Crystal record: Hf2ZrRuN4 (Pmmm)

Hf2ZrRuN4 was derived from Hf2TiRuN4 (Pmmm; itself made from HfTiN2 by substitution) by replacing Ti by Zr.

Method
Structure relaxed by PBE in the program VASP. Relaxed separately: the machine-learned potential PET-OMat-S.

Computing times, on virtual CPUs of a shared server
Method | k-points | Work | Runs | Total CPU time
PBE (VASP) | 12×9×6 | 5 cells of 8 atoms, relaxed | 31 | 2.7 h
SCAN (VASP) | 12×9×6 | 5 cells of 8 atoms, relaxed | 20 | 4.7 h
PET-OMat-S | n/a | 5 cells of 8 atoms, relaxed, some with phonons and elastic constants | 88 | 0.5 min
This crystal was computed as one of a series. A total includes any relaxation, mostly from another method's geometry, and further runs for band edges, spin states, other properties or references, whose cells and meshes can differ.

A machine-learned potential finds that this structure, once disturbed, distorts and gains at least 12 meV per atom. The density of states is a broadened average over interpolated bands, and can be 20% or more from the value at the Fermi level itself.

Structure
data_Hf2ZrRuN4
_symmetry_space_group_name_H-M 'Pmmm'
_symmetry_Int_Tables_number 47
_cell_length_a 3.225
_cell_length_b 4.562
_cell_length_c 6.197
_cell_angle_alpha 90
_cell_angle_beta 90
_cell_angle_gamma 90
loop_
_atom_site_label
_atom_site_fract_x
_atom_site_fract_y
_atom_site_fract_z
N1 0 0.5 0.2437
N2 0.5 0 0
N3 0.5 0 0.5
Zr1 0.5 0.5 0.5
Ru1 0.5 0.5 0
Hf1 0 0 0.2409

Stability
At 0 K, PET-OMat-S finds it unstable, with imaginary vibration at the zone centre (down to 126i cm⁻¹).

Properties
Formation energy (eV/atom): PBE gives −1.196, PET-OMat-S gives −1.243
Volume per atom (Å³): PBE gives 11.40, PET-OMat-S gives 11.38
Density of states at E_F (states/eV per atom): PBE gives 0.35

It has no band gap in PBE, and the states at the Fermi level are mainly Ru d, Zr d and Hf d.